Relaxed structures: Mo3Si

Superlattices of Mo3Si and V3Si were built with (111) interfaces. Each has n planes of Mo and then n of V, and n was varied. Each stands free: its atoms and lattice relaxed, so the two kinds of layer share one in-plane lattice. The two pure crystals are given unstrained, in the same structure.

Mo3Si (Pm-3n), relaxed in r2SCAN+SOC:
{"group": "Pm-3n", "cell": {"a": 4.885}, "sites": [["Mo", "6c", 0, 0.5, 0.25], ["Si", "2a", 0, 0, 0]]}

V3Mo3Si2 (R32), 1 + 1 superlattice, relaxed in r2SCAN:
{"group": "R32", "cell": {"a": 6.754, "c": 8.27}, "sites": [["Mo", "9e", 0, 0.2494, 0.5], ["Si", "6c", 0, 0, 0.2432], ["V", "9d", 0, 0.7486, 0]]}

V3Mo3Si2 (R32), 1 + 1 superlattice, relaxed in PBEsol:
{"group": "R32", "cell": {"a": 6.72, "c": 8.226}, "sites": [["Mo", "9e", 0, 0.2493, 0.5], ["Si", "6c", 0, 0, 0.2432], ["V", "9d", 0, 0.7485, 0]]}

V3Mo3Si2 (R32), 1 + 1 superlattice, relaxed in r2SCAN+SOC:
{"group": "R32", "cell": {"a": 6.754, "c": 8.271}, "sites": [["Mo", "9e", 0, 0.2495, 0.5], ["Si", "6c", 0, 0, 0.2432], ["V", "9d", 0, 0.7488, 0]]}

V3Mo3Si2 (R32), 1 + 1 superlattice, relaxed in HSE06:
{"group": "R32", "cell": {"a": 6.721, "c": 8.234}, "sites": [["Mo", "9d", 0, 0.2494, 0], ["Si", "6c", 0, 0, 0.2573], ["V", "9e", 0, 0.7491, 0.5]]}

V3Mo3Si2 (R-3), 2 + 2 superlattice, relaxed in PBEsol:
{"group": "R-3", "cell": {"a": 6.726, "c": 16.454}, "sites": [["Mo", "18f", 0.0033, 0.2535, 0.6231], ["Si", "3a", 0, 0, 0], ["Si", "3b", 0, 0, 0.5], ["Si", "6c", 0, 0, 0.2464], ["V", "18f", 0.0031, 0.7529, 0.8736]]}

V3Mo3Si2 (R-3), 2 + 2 superlattice, relaxed in r2SCAN+SOC:
{"group": "R-3", "cell": {"a": 6.761, "c": 16.538}, "sites": [["Mo", "18f", 0.003, 0.2535, 0.6231], ["Si", "3a", 0, 0, 0], ["Si", "3b", 0, 0, 0.5], ["Si", "6c", 0, 0, 0.2463], ["V", "18f", 0.0028, 0.7529, 0.8737]]}

V3Mo3Si2 (R-3), 2 + 2 superlattice, relaxed in HSE06:
{"group": "R-3", "cell": {"a": 6.73, "c": 16.458}, "sites": [["Mo", "18f", 0.0032, 0.2536, 0.623], ["Si", "3a", 0, 0, 0], ["Si", "3b", 0, 0, 0.5], ["Si", "6c", 0, 0, 0.2463], ["V", "18f", 0.0035, 0.7533, 0.8736]]}

V3Si (Pm-3n), relaxed in r2SCAN:
{"group": "Pm-3n", "cell": {"a": 4.678}, "sites": [["Si", "2a", 0, 0, 0], ["V", "6c", 0, 0.5, 0.25]]}

V3Si (Pm-3n), relaxed in r2SCAN+SOC:
{"group": "Pm-3n", "cell": {"a": 4.678}, "sites": [["Si", "2a", 0, 0, 0], ["V", "6c", 0, 0.5, 0.25]]}

V3Si (Pm-3n), relaxed in HSE06:
{"group": "Pm-3n", "cell": {"a": 4.663}, "sites": [["Si", "2a", 0, 0, 0], ["V", "6c", 0, 0.5, 0.25]]}
